Relaxed structures: AgInSSe

In AgInSSe, one In atom in 8 was replaced by Al, Ga or Tl. All runs used one cell of 32 atoms, in which the atoms and the lattice relaxed.

AgInSSe (I212121), relaxed in HSE06:
{"group": "I2_12_12_1", "cell": {"a": 5.971, "b": 6.099, "c": 11.624}, "sites": [["Ag", "4c", 0, 0.25, 0.61], ["In", "4c", 0, 0.25, 0.1233], ["S", "4b", 0.25, 0.0223, 0], ["Se", "4a", 0.2486, 0.5, 0.25]]}

AgInSSe (I212121), relaxed in B3LYP:
{"group": "I2_12_12_1", "cell": {"a": 6.091, "b": 6.194, "c": 11.83}, "sites": [["Ag", "4c", 0, 0.25, 0.6123], ["In", "4c", 0, 0.25, 0.1226], ["S", "4b", 0.25, 0.0237, 0], ["Se", "4a", 0.2445, 0.5, 0.25]]}

Al substituting for In in AgInSSe (I212121), 1 in 8, relaxed in HSE06:
32
Lattice="5.9487 -6.0754 0 5.9562 6.0828 0 5.9525 0.0037 11.4983" pbc="T T T"
S 10.417 0.122 0.002
S 7.443 2.929 0.002
S 7.52 -3.274 0.12
S 4.383 0.242 0.12
Ag 5.952 -1.516 1.267
Ag 5.955 4.563 1.316
Al 2.977 1.522 1.38
In 8.93 1.525 1.411
Se 1.603 0.094 2.749
Se 4.351 2.949 2.749
Se 7.439 0.01 2.874
Se 10.42 3.041 2.874
In 8.914 -1.572 4.287
In 8.945 4.623 4.287
Ag 11.953 1.493 4.439
Ag 5.906 1.558 4.439
S 10.428 -0.162 5.685
S 7.432 3.213 5.685
S 7.446 -2.933 5.765
S 4.457 -0.099 5.765
Ag 8.93 1.525 6.913
Ag 8.926 -4.554 7.118
In 5.952 -1.516 7.162
In 11.904 -1.512 7.166
Se 7.469 0.007 8.597
Se 10.39 3.043 8.597
Se 10.46 -3.02 8.695
Se 13.348 -0.005 8.695
In 11.956 -4.582 10.12
In 11.852 1.558 10.12
Ag 14.856 -1.562 10.286
Ag 8.951 -1.462 10.286

Al substituting for In in AgInSSe (I212121), 1 in 8, relaxed in PBEsol:
32
Lattice="5.8305 -5.9619 0 5.8416 5.9729 0 5.8361 0.0055 11.4985" pbc="T T T"
S 7.36 -3.166 0.123
S 4.309 0.193 0.123
Ag 5.835 -1.486 1.23
Ag 5.84 4.481 1.287
Al 2.919 1.495 1.391
In 8.755 1.5 1.425
Se 1.507 0.092 2.749
Se 4.331 2.897 2.749
Se 4.445 -2.985 2.875
Se 7.224 0.012 2.875
In 8.741 -1.535 4.281
In 8.77 4.535 4.281
Ag 5.781 1.526 4.465
Ag 11.73 1.474 4.465
S 10.231 -0.098 5.682
S 7.28 3.099 5.682
S 7.307 -2.928 5.77
S 4.363 -0.045 5.77
Ag 8.755 1.5 6.888
Ag 8.75 -4.467 7.101
In 5.835 -1.486 7.174
In 11.671 -1.481 7.176
Se 7.392 0.014 8.593
Se 10.119 2.986 8.593
Se 10.181 -2.953 8.697
Se 13.161 -0.009 8.697
In 11.712 -4.497 10.104
In 11.63 1.535 10.104
Ag 14.563 -1.546 10.315
Ag 8.779 -1.416 10.315
S 16.042 0.072 11.497
S 13.141 2.939 11.497

Al substituting for In in AgInSSe (I212121), 1 in 8, relaxed in r2SCAN:
32
Lattice="5.905 -6.0762 0 5.9144 6.0855 0 5.9097 0.0047 11.4753" pbc="T T T"
S 10.339 0.111 0.001
S 7.392 2.944 0.001
S 7.463 -3.274 0.125
S 4.354 0.243 0.125
Ag 5.909 -1.516 1.202
Ag 5.913 4.565 1.289
Al 2.956 1.523 1.391
In 8.866 1.527 1.423
Se 1.568 0.1 2.744
Se 4.344 2.945 2.744
Se 4.465 -3.038 2.864
Se 7.352 0.007 2.864
In 8.845 -1.573 4.265
In 8.886 4.627 4.265
Ag 11.866 1.497 4.468
Ag 5.865 1.557 4.468
S 10.354 -0.155 5.668
S 7.378 3.209 5.668
S 7.394 -2.943 5.758
S 4.423 -0.088 5.758
Ag 8.866 1.527 6.85
Ag 8.861 -4.554 7.079
In 5.909 -1.516 7.164
In 11.818 -1.511 7.164
Se 7.452 0.007 8.577
Se 10.279 3.047 8.577
Se 10.358 -3.018 8.682
Se 13.278 -0.003 8.682
In 11.87 -4.589 10.086
In 11.766 1.567 10.086
Ag 14.739 -1.565 10.309
Ag 8.897 -1.457 10.309

Al substituting for In in AgInSSe (I212121), 1 in 8, relaxed in B3LYP:
32
Lattice="6.0646 -6.1744 0 6.0696 6.1793 0 6.0671 0.0025 11.6967" pbc="T T T"
S 10.619 0.134 0.003
S 7.583 2.962 0.003
S 7.677 -3.344 0.126
S 4.455 0.261 0.126
Ag 6.066 -1.542 1.334
Al 3.034 1.545 1.395
In 9.101 1.548 1.427
Ag 6.069 4.635 1.355
Se 1.66 0.099 2.791
Se 4.408 2.992 2.791
Se 7.609 0.01 2.925
Se 10.594 3.086 2.925
In 9.089 -1.601 4.365
In 9.114 4.697 4.365
Ag 12.183 1.513 4.493
Ag 6.019 1.583 4.493
S 10.627 -0.177 5.785
S 7.576 3.273 5.785
S 7.589 -2.97 5.861
S 4.544 -0.113 5.861
Ag 9.101 1.548 7.064
Ag 9.099 -4.629 7.253
In 6.066 -1.542 7.278
In 12.134 -1.539 7.281
Se 7.586 0.005 8.75
Se 10.616 3.091 8.75
Se 10.686 -3.074 8.842
Se 13.581 -0.005 8.842
In 12.189 -4.655 10.304
In 12.078 1.577 10.304
Ag 15.142 -1.585 10.437
Ag 9.125 -1.494 10.437

Ga substituting for In in AgInSSe (I212121), 1 in 8, relaxed in HSE06:
32
Lattice="5.9479 -6.0783 0 5.9551 6.0853 0 5.9515 0.0035 11.5159" pbc="T T T"
S 10.418 0.127 0.001
S 7.439 2.925 0.001
S 7.517 -3.254 0.104
S 4.384 0.22 0.104
Ag 5.951 -1.517 1.263
Ag 5.954 4.565 1.31
Ga 2.977 1.522 1.4
In 8.928 1.526 1.414
Se 1.581 0.087 2.77
Se 4.372 2.957 2.77
Se 7.44 0.007 2.877
Se 10.417 3.045 2.877
In 8.913 -1.569 4.297
In 8.943 4.621 4.297
Ag 11.941 1.501 4.456
Ag 5.915 1.55 4.456
S 10.425 -0.162 5.699
S 7.431 3.213 5.699
S 7.445 -2.93 5.773
S 4.456 -0.103 5.773
Ag 8.928 1.526 6.933
Ag 8.925 -4.556 7.119
In 5.951 -1.517 7.176
In 11.902 -1.513 7.178
Se 7.466 0.007 8.612
Se 10.39 3.045 8.612
Se 10.458 -3.027 8.7
Se 13.346 0 8.7
In 11.957 -4.579 10.135
In 11.847 1.553 10.135
Ag 14.858 -1.55 10.291
Ag 8.946 -1.476 10.291

Ga substituting for In in AgInSSe (I212121), 1 in 8, relaxed in PBEsol:
32
Lattice="5.8296 -5.9658 0 5.8405 5.9765 0 5.835 0.0053 11.5166" pbc="T T T"
S 10.21 0.072 -0.001
S 7.298 2.93 -0.001
S 7.364 -3.146 0.107
S 4.303 0.171 0.107
Ag 5.834 -1.487 1.224
Ag 5.839 4.484 1.292
Ga 2.919 1.495 1.411
In 8.754 1.501 1.426
Se 7.316 -5.877 2.77
Se 4.351 2.902 2.77
Se 4.442 -2.983 2.876
Se 7.225 0.008 2.876
In 8.741 -1.534 4.289
In 8.767 4.535 4.289
Ag 5.793 1.52 4.479
Ag 11.715 1.482 4.479
S 10.226 -0.099 5.697
S 7.281 3.1 5.697
S 7.304 -2.925 5.777
S 4.363 -0.05 5.777
Ag 8.754 1.501 6.91
Ag 8.748 -4.47 7.1
In 5.834 -1.487 7.187
In 11.669 -1.482 7.188
Se 7.39 0.011 8.609
Se 10.118 2.991 8.609
Se 10.183 -2.965 8.702
Se 13.154 0.001 8.702
In 11.718 -4.495 10.124
In 11.619 1.53 10.124
Ag 14.562 -1.526 10.316
Ag 8.775 -1.438 10.316

Ga substituting for In in AgInSSe (I212121), 1 in 8, relaxed in r2SCAN:
32
Lattice="5.9036 -6.0775 0 5.9133 6.087 0 5.9084 0.0048 11.493" pbc="T T T"
S 10.341 0.116 0
S 7.387 2.939 0
S 7.462 -3.251 0.11
S 4.352 0.22 0.11
Ag 5.907 -1.516 1.2
Ag 5.912 4.566 1.286
Ga 2.955 1.523 1.411
In 8.864 1.528 1.425
Se 1.545 0.095 2.764
Se 4.366 2.951 2.764
Se 4.461 -3.037 2.867
Se 7.353 0.005 2.867
In 8.845 -1.571 4.273
In 8.883 4.626 4.273
Ag 11.854 1.505 4.484
Ag 5.874 1.55 4.484
S 10.35 -0.154 5.682
S 7.377 3.21 5.682
S 7.392 -2.94 5.766
S 4.423 -0.092 5.766
Ag 8.864 1.528 6.868
Ag 8.859 -4.555 7.081
In 5.907 -1.516 7.177
In 11.816 -1.511 7.176
Se 7.449 0.007 8.591
Se 10.278 3.049 8.591
Se 10.356 -3.025 8.688
Se 13.275 0.003 8.688
In 11.874 -4.584 10.103
In 11.758 1.562 10.103
Ag 8.89 -1.472 10.312
Ag 14.741 -1.55 10.312

Ga substituting for In in AgInSSe (I212121), 1 in 8, relaxed in B3LYP:
32
Lattice="6.0649 -6.1788 0 6.0696 6.1834 0 6.0672 0.0023 11.7235" pbc="T T T"
S 10.621 0.138 0.002
S 7.582 2.959 0.002
S 7.666 -3.318 0.103
S 4.467 0.232 0.103
Ag 6.067 -1.543 1.323
Ag 6.069 4.638 1.348
Ga 3.034 1.546 1.418
In 9.101 1.549 1.431
Se 1.632 0.086 2.822
Se 4.436 3.007 2.822
Se 7.609 0.007 2.929
Se 10.594 3.091 2.929
In 9.09 -1.594 4.381
In 9.113 4.691 4.381
Ag 12.172 1.525 4.516
Ag 6.031 1.572 4.516
S 10.627 -0.173 5.807
S 7.576 3.271 5.807
S 7.589 -2.966 5.873
S 4.544 -0.12 5.873
Ag 9.101 1.549 7.091
Ag 9.099 -4.632 7.255
In 6.067 -1.543 7.299
In 12.134 -1.541 7.3
Se 7.584 0.004 8.773
Se 10.619 3.093 8.773
Se 10.682 -3.08 8.851
Se 13.586 -0.002 8.851
In 12.187 -4.653 10.323
In 12.081 1.572 10.323
Ag 15.147 -1.575 10.451
Ag 9.12 -1.507 10.451

Tl substituting for In in AgInSSe (I212121), 1 in 8, relaxed in HSE06:
32
Lattice="5.9785 -6.1014 0 5.977 6.1 0 5.9778 -0.0007 11.661" pbc="T T T"
Ag 5.978 -1.526 1.273
Ag 5.977 4.575 1.274
In 8.966 1.524 1.437
Tl 2.989 1.525 1.463
Se 7.483 -0.004 2.912
Se 10.45 3.052 2.912
Se 10.493 -3.02 2.958
Se 13.419 -0.034 2.958
In 8.97 -1.507 4.407
In 8.963 4.556 4.407
Ag 5.994 1.515 4.557
Ag 11.939 1.533 4.557
S 7.47 -2.907 5.824
S 4.486 -0.145 5.824
S 10.458 -0.125 5.851
S 7.475 3.173 5.851
Ag 8.967 -4.577 7.085
Ag 8.966 1.524 7.151
In 5.978 -1.526 7.269
In 11.956 -1.527 7.269
Se 10.462 -3.06 8.724
Se 13.449 0.006 8.724
Se 7.453 -0.004 8.754
Se 10.48 3.052 8.754
In 11.946 -4.568 10.216
In 11.966 1.515 10.216
Ag 8.965 -1.545 10.356
Ag 14.947 -1.508 10.356
S 13.43 -3.151 11.621
S 10.481 0.098 11.621
S 16.44 0.138 11.659
S 13.449 2.909 11.659

Tl substituting for In in AgInSSe (I212121), 1 in 8, relaxed in PBEsol:
32
Lattice="5.8682 -5.9933 0 5.8652 5.9903 0 5.8667 -0.0015 11.6507" pbc="T T T"
S 10.27 0.079 0
S 7.33 2.912 0
Ag 5.867 -1.499 1.251
Ag 5.866 4.492 1.256
In 8.8 1.496 1.446
Tl 2.933 1.497 1.469
Se 4.462 -2.995 2.91
Se 7.272 -0.004 2.91
Se 13.095 -0.042 2.962
Se 4.505 3.033 2.962
In 8.805 -1.477 4.394
In 8.794 4.469 4.394
Ag 5.88 1.492 4.575
Ag 11.719 1.499 4.575
S 7.329 -2.91 5.816
S 4.405 -0.089 5.816
S 10.261 -0.065 5.852
S 7.338 3.056 5.852
Ag 8.801 -4.496 7.043
Ag 8.8 1.496 7.129
In 5.867 -1.499 7.273
In 11.734 -1.501 7.274
Se 10.196 -3.012 8.71
Se 13.271 0.01 8.71
Se 7.383 -0.008 8.751
Se 10.216 2.999 8.751
In 11.724 -4.485 10.197
In 11.744 1.484 10.197
Ag 8.8 -1.528 10.367
Ag 14.667 -1.474 10.367
S 13.179 -3.031 11.602
S 10.289 0.03 11.602

Tl substituting for In in AgInSSe (I212121), 1 in 8, relaxed in r2SCAN:
32
Lattice="5.9357 -6.1024 0 5.934 6.1008 0 5.9349 -0.0008 11.6509" pbc="T T T"
S 10.389 0.131 0
S 7.415 2.918 0
Ag 5.935 -1.526 1.235
Ag 5.934 4.575 1.24
In 8.902 1.524 1.449
Tl 2.967 1.525 1.475
Se 4.473 -3.05 2.91
Se 7.397 -0.003 2.91
Se 13.284 -0.04 2.963
Se 4.521 3.088 2.963
In 8.907 -1.503 4.39
In 8.898 4.552 4.39
Ag 5.951 1.518 4.593
Ag 11.853 1.53 4.593
S 7.414 -2.913 5.816
S 4.456 -0.139 5.816
S 10.38 -0.114 5.852
S 7.424 3.162 5.852
Ag 8.903 -4.577 7.024
Ag 8.902 1.524 7.119
In 5.935 -1.526 7.277
In 11.87 -1.527 7.278
Se 10.353 -3.065 8.709
Se 13.387 0.011 8.709
Se 7.429 -0.007 8.751
Se 10.375 3.055 8.751
In 11.858 -4.567 10.192
In 11.882 1.513 10.192
Ag 8.902 -1.554 10.381
Ag 14.837 -1.5 10.381
S 13.33 -3.133 11.6
S 10.409 0.079 11.6

Tl substituting for In in AgInSSe (I212121), 1 in 8, relaxed in B3LYP:
32
Lattice="6.0969 -6.2006 0 6.0947 6.1985 0 6.0958 -0.0011 11.8758" pbc="T T T"
Ag 6.096 -1.551 1.316
Ag 6.095 4.649 1.322
Tl 3.048 1.549 1.481
In 9.143 1.548 1.457
Se 10.679 -3.064 3.018
Se 7.655 -0.004 2.967
Se 10.632 3.101 2.967
Se 7.608 6.161 3.018
In 9.146 -1.529 4.498
In 9.14 4.626 4.498
Ag 6.11 1.538 4.618
Ag 12.177 1.558 4.618
S 7.619 -2.944 5.933
S 4.574 -0.158 5.933
S 10.665 -0.136 5.96
S 7.622 3.232 5.96
Ag 9.144 -4.651 7.24
Ag 9.143 1.548 7.306
In 6.096 -1.551 7.395
In 12.192 -1.552 7.396
Se 10.69 -3.107 8.884
Se 7.575 -0.003 8.914
Se 13.694 0.003 8.884
Se 10.712 3.099 8.914
In 12.177 -4.643 10.408
In 12.207 1.539 10.408
Ag 9.14 -1.566 10.525
Ag 15.244 -1.538 10.525
S 13.686 -3.208 11.828
S 10.697 0.104 11.828
S 16.763 0.149 11.874
S 13.715 2.946 11.874
